Relaxed structures: CaMg2S3

One point defect at a time was put into CaMg2S3: Mg vacancy; Ca vacancy; Cu interstitial. The perfect cell has 30 atoms. Its lattice was held, and the atoms relaxed.

CaMg2S3 (Immm), relaxed in r2SCAN+rVV10:
{"group": "Immm", "cell": {"a": 3.768, "b": 5.425, "c": 11.339}, "sites": [["Ca", "2a", 0, 0, 0], ["Mg", "4i", 0, 0, 0.3329], ["S", "2d", 0, 0.5, 0], ["S", "4j", 0, 0.5, 0.321]]}

A neutral Mg vacancy in CaMg2S3 (Immm), 30-atom cell, spin-polarized, relaxed in r2SCAN:
29
Lattice="-5.6682 2.7217 -5.6867 5.6682 -2.7217 -5.6867 -7.5576 -5.4435 0" pbc="T T T"
Mg -5.629 -2.785 -9.452
Mg -1.889 -2.757 -9.481
S -1.864 0.039 -9.352
S -5.709 -5.458 -9.345
S -3.763 -2.552 -7.765
S -7.572 -2.719 -7.707
S 0 -2.722 -7.728
Mg -7.531 -5.437 -7.558
Mg -3.769 0.033 -7.596
Ca -1.905 -2.752 -5.713
Ca -5.623 -2.745 -5.75
Ca 1.905 -2.691 -5.713
S -9.419 0.003 -5.693
S -5.668 0 -5.672
S -1.917 -0.003 -5.693
S -1.751 -5.453 -5.577
S -5.806 -5.434 -5.577
Ca -9.447 -2.722 -5.632
Mg -7.597 -5.38 -3.766
Mg -3.779 -5.443 -3.842
Mg -3.78 0.036 -3.794
S -3.804 -2.761 -3.665
S -7.516 -2.708 -3.658
S 0 -2.722 -3.655
S -1.905 -0.17 -2.079
S -5.654 -5.446 -2.02
Mg -1.899 -2.755 -1.91
Mg -5.694 -2.728 -1.872
Ca -7.603 -5.42 -0.063

A neutral Mg vacancy in CaMg2S3 (Immm), 30-atom cell, spin-polarized, relaxed in PBEsol (doubtful):
29
Lattice="-5.6376 2.6998 -5.6475 5.6376 -2.6998 -5.6475 -7.5169 -5.3995 0" pbc="T T T"
Mg -5.599 -2.757 -9.392
Mg -1.886 -2.745 -9.415
S -5.683 -5.414 -9.29
S -1.861 0.03 -9.29
S -7.538 -2.698 -7.651
S 0 -2.7 -7.67
S -3.746 -2.533 -7.697
Mg -7.485 -5.392 -7.512
Mg -3.756 0.027 -7.54
Ca -5.6 -2.723 -5.7
Ca -1.897 -2.727 -5.675
Ca 1.897 -2.672 -5.675
S -9.375 0.002 -5.655
S -1.9 -0.002 -5.655
Ca -9.396 -2.7 -5.576
S -5.638 0 -5.632
S -5.765 -5.394 -5.543
S -1.752 -5.405 -5.543
Mg -3.758 -5.4 -3.83
Mg -3.752 0.045 -3.767
Mg -7.555 -5.343 -3.744
S -7.472 -2.685 -3.642
S -3.777 -2.729 -3.642
S 0 -2.7 -3.645
S -5.616 -5.402 -2.004
S -1.892 -0.167 -2.049
Mg -5.669 -2.708 -1.865
Mg -1.882 -2.727 -1.893
Ca -7.555 -5.376 -0.052

A neutral Mg vacancy in CaMg2S3 (Immm), 30-atom cell, spin-polarized, relaxed in r2SCAN+rVV10:
29
Lattice="-5.6514 2.7124 -5.6693 5.6514 -2.7124 -5.6693 -7.5353 -5.4247 0" pbc="T T T"
Mg -1.884 -2.744 -9.453
Mg -5.613 -2.774 -9.426
S -5.685 -5.439 -9.312
S -1.857 0.033 -9.322
S -7.551 -2.71 -7.685
S 0 -2.712 -7.704
S -3.754 -2.553 -7.739
Mg -3.758 0.031 -7.571
Mg -7.508 -5.42 -7.533
Ca -5.609 -2.735 -5.731
Ca -1.9 -2.743 -5.695
Ca 1.9 -2.682 -5.695
S -9.394 0.004 -5.676
S -5.651 0 -5.656
S -1.909 -0.004 -5.676
S -5.781 -5.414 -5.566
S -1.754 -5.435 -5.566
Ca -9.419 -2.712 -5.617
Mg -7.574 -5.363 -3.757
Mg -3.768 -5.425 -3.836
Mg -3.767 0.032 -3.784
S -3.794 -2.746 -3.653
S -7.502 -2.698 -3.643
S 0 -2.712 -3.644
S -1.898 -0.159 -2.07
S -5.635 -5.427 -2.016
Mg -5.678 -2.718 -1.863
Mg -1.893 -2.744 -1.901
Ca -7.577 -5.402 -0.061

A neutral Ca vacancy in CaMg2S3 (Immm), 30-atom cell, spin-polarized, relaxed in r2SCAN:
{"group": "C2/m", "cell": {"a": 12.576, "b": 11.373, "c": 9.314, "beta": 118.59}, "sites": [["Ca", "4i", 0.1025, 0.5, 0.4037], ["Ca", "4i", 0.1953, 0, 0.8043], ["Mg", "4g", 0, 0.3309, 0], ["Mg", "8j", 0.0963, 0.1653, 0.3905], ["Mg", "8j", 0.2095, 0.3368, 0.8055], ["S", "2c", 0, 0, 0.5], ["S", "4h", 0, 0.3204, 0.5], ["S", "4i", 0.0995, 0.5, 0.8988], ["S", "4i", 0.194, 0, 0.2932], ["S", "8j", 0.1013, 0.1845, 0.9004], ["S", "8j", 0.2011, 0.3224, 0.3008]]}

A neutral Ca vacancy in CaMg2S3 (Immm), 30-atom cell, spin-polarized, relaxed in PBEsol (doubtful):
{"group": "C2/m", "cell": {"a": 12.501, "b": 11.295, "c": 9.255, "beta": 118.72}, "sites": [["Ca", "4i", 0.1031, 0.5, 0.4048], ["Ca", "4i", 0.1952, 0, 0.8049], ["Mg", "4g", 0, 0.3311, 0], ["Mg", "8j", 0.0968, 0.1645, 0.3905], ["Mg", "8j", 0.208, 0.3365, 0.8045], ["S", "2c", 0, 0, 0.5], ["S", "4h", 0, 0.3205, 0.5], ["S", "4i", 0.0988, 0.5, 0.8988], ["S", "4i", 0.1939, 0, 0.292], ["S", "8j", 0.101, 0.1841, 0.8998], ["S", "8j", 0.2017, 0.3232, 0.3016]]}

A neutral Ca vacancy in CaMg2S3 (Immm), 30-atom cell, spin-polarized, relaxed in r2SCAN+rVV10:
{"group": "C2/m", "cell": {"a": 12.537, "b": 11.339, "c": 9.285, "beta": 118.61}, "sites": [["Ca", "4i", 0.1031, 0.5, 0.4045], ["Ca", "4i", 0.1953, 0, 0.8046], ["Mg", "4g", 0, 0.3314, 0], ["Mg", "8j", 0.0964, 0.1651, 0.3906], ["Mg", "8j", 0.209, 0.3369, 0.8051], ["S", "2c", 0, 0, 0.5], ["S", "4h", 0, 0.3205, 0.5], ["S", "4i", 0.0991, 0.5, 0.8984], ["S", "4i", 0.193, 0, 0.2917], ["S", "8j", 0.1011, 0.184, 0.9009], ["S", "8j", 0.2014, 0.3226, 0.3011]]}

A neutral Cu interstitial in CaMg2S3 (Immm), 30-atom cell, relaxed in r2SCAN:
31
Lattice="-5.6682 2.7217 -5.6867 5.6682 -2.7217 -5.6867 -7.5576 -5.4435 0" pbc="T T T"
S -3.799 -2.745 -11.34
Ca 0.002 -0.038 -11.328
Mg -5.667 -2.426 -9.623
Mg -1.956 -2.76 -9.452
S -5.662 -5.671 -9.362
S -1.948 -0.037 -9.33
Cu -5.726 -4.172 -7.725
S -0.058 -2.83 -7.698
S -7.523 -2.711 -7.697
S -3.861 -2.718 -7.696
Mg -0.223 -0.309 -7.576
Mg -3.827 0.009 -7.557
Mg -3.646 -5.722 -7.545
S -5.668 -5.429 -5.691
Ca -9.445 -2.761 -5.686
Ca -1.962 -2.758 -5.671
Ca 1.875 -2.727 -5.699
S -1.914 -0.045 -5.676
S -1.898 -5.481 -5.644
S -5.696 -0.005 -5.648
Ca -5.667 -2.654 -5.477
Mg -0.015 -0.009 -3.788
Mg -3.773 -5.485 -3.745
S -0.015 -2.662 -3.661
Mg -3.79 -0.086 -3.737
S -7.589 -2.76 -3.6
S -3.752 -2.761 -3.564
S -5.681 -5.468 -2.032
S -1.878 -0.082 -2.003
Mg -5.668 -2.799 -1.859
Mg -1.857 -2.751 -1.851

A neutral Cu interstitial in CaMg2S3 (Immm), 30-atom cell, relaxed in PBEsol:
31
Lattice="-5.6376 2.6998 -5.6475 5.6376 -2.6998 -5.6475 -7.5169 -5.3995 0" pbc="T T T"
S -3.77 -2.724 -11.271
Ca -0.004 -0.034 -11.253
Mg -5.632 -2.426 -9.565
Mg -1.945 -2.735 -9.391
S -5.631 -5.611 -9.311
S -1.946 -0.036 -9.277
Cu -5.687 -4.139 -7.659
S -0.058 -2.811 -7.642
S -7.48 -2.702 -7.635
S -3.839 -2.701 -7.63
Mg -3.622 -5.666 -7.488
Mg -0.225 -0.292 -7.522
Mg -3.81 0.005 -7.5
S -5.643 -5.383 -5.652
Ca -9.394 -2.737 -5.653
Ca 1.861 -2.705 -5.665
S -1.889 -5.436 -5.605
Ca -1.946 -2.735 -5.628
S -5.661 -0.001 -5.602
S -1.913 -0.043 -5.632
Ca -5.631 -2.628 -5.428
Mg -0.019 -0.003 -3.769
Mg -3.756 -5.442 -3.726
Mg -3.769 -0.088 -3.714
S -7.55 -2.733 -3.585
S -0.014 -2.64 -3.642
S -3.725 -2.749 -3.541
S -5.657 -5.425 -2.012
S -1.869 -0.085 -1.986
Mg -5.64 -2.778 -1.842
Mg -1.84 -2.735 -1.832

A neutral Cu interstitial in CaMg2S3 (Immm), 30-atom cell, relaxed in r2SCAN+rVV10:
31
Lattice="-5.6514 2.7124 -5.6693 5.6514 -2.7124 -5.6693 -7.5353 -5.4247 0" pbc="T T T"
S -3.786 -2.736 -11.307
Ca 0 -0.037 -11.296
Mg -5.65 -2.42 -9.598
Mg -1.948 -2.75 -9.427
S -5.647 -5.65 -9.334
S -1.942 -0.036 -9.3
Cu -5.703 -4.151 -7.701
S -0.055 -2.822 -7.677
S -7.502 -2.703 -7.672
S -3.846 -2.709 -7.673
Mg -0.217 -0.304 -7.55
Mg -3.637 -5.702 -7.518
Mg -3.817 0.009 -7.53
S -5.655 -5.411 -5.675
Ca -9.418 -2.75 -5.669
Ca -1.954 -2.748 -5.653
Ca 1.869 -2.719 -5.681
S -1.91 -0.043 -5.658
S -1.895 -5.462 -5.626
S -5.678 -0.005 -5.629
Ca -5.65 -2.646 -5.459
Mg -0.016 -0.007 -3.779
Mg -3.762 -5.467 -3.737
Mg -3.778 -0.089 -3.729
S -7.569 -2.751 -3.588
S -3.74 -2.757 -3.552
S -0.016 -2.653 -3.647
S -5.665 -5.448 -2.028
S -1.873 -0.084 -1.999
Mg -5.653 -2.79 -1.851
Mg -1.853 -2.743 -1.841
